Relaxed structures: Bi2Sb2STeSe4

Sheets with different numbers of (001) layers were taken from layered Bi2Sb2STeSe4, stacked as in the bulk. Indices refer to the conventional cell of the ordered crystal (Pm). Each sheet stands free in vacuum, and its atoms and in-plane lattice relaxed.

A sheet of Bi2Sb2STeSe4 (Pm), 1 layer, relaxed in PBE+D3(BJ) (VASP):
10
Lattice="7.0736 0 0 0 4.0773 0 0 0 20.1188" pbc="T T F"
Te 2.284 0 6.443
Se 5.973 2.039 6.673
Bi 4.74 0 8.263
Sb 1.14 2.039 8.265
Se 3.527 2.039 10.144
Se 0.017 0 10.166
Sb 5.886 2.039 12.032
Bi 2.368 0 12.092
S 4.806 0 13.398
Se 1.089 2.039 13.641

A sheet of Bi2Sb2STeSe4 (Pm), 2 layers, relaxed in PBE+D3(BJ) (VASP):
20
Lattice="7.0891 0 0 0 4.0846 0 0 0 29.6619" pbc="T T F"
Te 2.295 0 6.419
Se 6.004 2.042 6.639
Bi 4.765 0 8.225
Sb 1.151 2.042 8.233
Se 0.012 0 10.14
Se 3.558 2.042 10.1
Bi 2.386 0 12.032
Sb 5.899 2.042 11.994
S 4.797 0 13.357
Se 1.128 2.042 13.601
Te 6.932 0 16.065
Se 3.562 2.042 16.232
Bi 2.323 0 17.822
Sb 5.79 2.042 17.882
Se 1.103 2.042 19.709
Se 4.665 0 19.76
Sb 3.462 2.042 21.618
Bi 7.026 0 21.658
S 2.379 0 22.971
Se 5.747 2.042 23.209
